Relaxed structures: KBe2BO3F2

In KBe2BO3F2, every F atom was replaced by H, Cl or Br. Each began in the structure of KBe2BO3F2, and the atoms and the lattice relaxed within its symmetry.

KBe2BO3H2 (R32), relaxed in r2SCAN (VASP):
{"group": "R32", "cell": {"a": 4.44, "c": 17.561}, "sites": [["B", "3b", 0, 0, 0.5], ["Be", "6c", 0, 0, 0.2003], ["H", "6c", 0, 0, 0.2822], ["K", "3a", 0, 0, 0], ["O", "9e", 0, 0.6907, 0.5]]}

KBe2BO3H2 (R32), relaxed in PBEsol (VASP):
{"group": "R32", "cell": {"a": 4.44, "c": 17.627}, "sites": [["B", "3b", 0, 0, 0.5], ["Be", "6c", 0, 0, 0.2001], ["H", "6c", 0, 0, 0.2825], ["K", "3a", 0, 0, 0], ["O", "9e", 0, 0.6899, 0.5]]}

KBe2BO3Cl2 (R32), relaxed in r2SCAN (VASP):
{"group": "R32", "cell": {"a": 4.449, "c": 25.835}, "sites": [["B", "3b", 0, 0, 0.5], ["Be", "6c", 0, 0, 0.1857], ["Cl", "6c", 0, 0, 0.267], ["K", "3a", 0, 0, 0], ["O", "9e", 0, 0.6911, 0.5]]}

KBe2BO3Cl2 (R32), relaxed in PBEsol (VASP):
{"group": "R32", "cell": {"a": 4.458, "c": 25.506}, "sites": [["B", "3b", 0, 0, 0.5], ["Be", "6c", 0, 0, 0.1862], ["Cl", "6c", 0, 0, 0.2677], ["K", "3a", 0, 0, 0], ["O", "9e", 0, 0.6909, 0.5]]}

KBe2BO3Br2 (R32), relaxed in r2SCAN (VASP):
{"group": "R32", "cell": {"a": 4.461, "c": 28.049}, "sites": [["B", "3b", 0, 0, 0.5], ["Be", "6c", 0, 0, 0.1832], ["Br", "6c", 0, 0, 0.2648], ["K", "3a", 0, 0, 0], ["O", "9e", 0, 0.6916, 0.5]]}

KBe2BO3Br2 (R32), relaxed in PBEsol (VASP):
{"group": "R32", "cell": {"a": 4.469, "c": 27.686}, "sites": [["B", "3b", 0, 0, 0.5], ["Be", "6c", 0, 0, 0.1838], ["Br", "6c", 0, 0, 0.2655], ["K", "3a", 0, 0, 0], ["O", "9e", 0, 0.6914, 0.5]]}

KBe2BO3H2 (R32), held on the lattice of KBe2BO3F2, relaxed in r2SCAN (VASP):
{"group": "R32", "cell": {"a": 4.43, "c": 18.427}, "sites": [["B", "3b", 0, 0, 0.5], ["Be", "6c", 0, 0, 0.1988], ["H", "6c", 0, 0, 0.2776], ["K", "3a", 0, 0, 0], ["O", "9e", 0, 0.6903, 0.5]]}

KBe2BO3H2 (R32), held on the lattice of KBe2BO3F2, relaxed in PBEsol (VASP):
{"group": "R32", "cell": {"a": 4.432, "c": 18.802}, "sites": [["B", "3b", 0, 0, 0.5], ["Be", "6c", 0, 0, 0.198], ["H", "6c", 0, 0, 0.2762], ["K", "3a", 0, 0, 0], ["O", "9e", 0, 0.6896, 0.5]]}
